Computed properties of H4CrNBr3 (P63)

H4CrNBr3 was built from H4FeNBr3 (P63) by replacing Fe by Cr.

Structure relaxed by r2SCAN in the program VASP. Relaxed separately: PBEsol (VASP) and the machine-learned potential PET-OMat-S.

Computing times, on virtual CPUs of a shared Intel Xeon server
Method | k-points | One run
r2SCAN (VASP) | 5×5×5 | not given
PBEsol (VASP) | 5×5×5 | not given
r2SCAN-L (VASP) | 5×5×5 | not given
HSE06 (VASP) | 3×3×3 | not given
PET-OMat-S | n/a | under 1 s on 1 CPU
PBEsol+DMFT (w2dynamics) | 6×6×6 | 11 min on 8 CPUs
One run is the wall time to compute the 18-atom cell from scratch, at fixed geometry with those k-points, plus any analysis of its bands, orbitals and charges, which differs between methods. DMFT's k-points and times are for primitive cells, which can have fewer atoms, and one run covers its bands and all the iterations of its loop.

A machine-learned potential finds that this structure, once disturbed, distorts and gains at least 7 meV per atom. The formation energy's elemental references include the Br2 molecule. Bulk H4CrNBr3 was computed with parallel spins. At its relaxed geometry under PBEsol, one antiparallel start ends within 15 meV per magnetic atom, so the true order is left open.

data_H4CrNBr3
_symmetry_space_group_name_H-M 'P63'
_symmetry_Int_Tables_number 173
_cell_length_a 7.432
_cell_length_b 7.432
_cell_length_c 6.426
_cell_angle_alpha 90
_cell_angle_beta 90
_cell_angle_gamma 120
loop_
_atom_site_label
_atom_site_fract_x
_atom_site_fract_y
_atom_site_fract_z
H1 0.6667 0.3333 0.3265
H2 0.3319 0.534 0.0363
N1 0.6667 0.3333 0.4861
Cr1 0 0 0.2896
Br1 0.3246 0.2025 0.0402

Cr has 6 Br at 2.65 Å.

Property | r2SCAN | PBEsol | PET-OMat-S
Formation energy (eV/atom) | −0.769 | −0.669 | −0.673
Spin moment per atom (μB) | 0.44 | 0.44 | n/a
Volume per atom (Å³) | 17.08 | 16.42 | 18.20

It has no band gap in r2SCAN. Dynamical mean-field theory (PBEsol+DMFT in w2dynamics; U = 5.7 eV and J = 0.7 eV on Cr d; a static U of 3 eV on Br p and 6 eV on N p) describes the paramagnet at 600 K. Such results depend on U and J, and a gap is typically 0.6 eV off. The paramagnet is an insulator, whose states are 65% Cr d just below the gap and 79% just above. It has a gap of about 1.0 eV and unscreened d moments of up to 3.9 μB.

At 0 K, PET-OMat-S finds it unstable, with imaginary vibration at the zone centre (down to 49i cm⁻¹).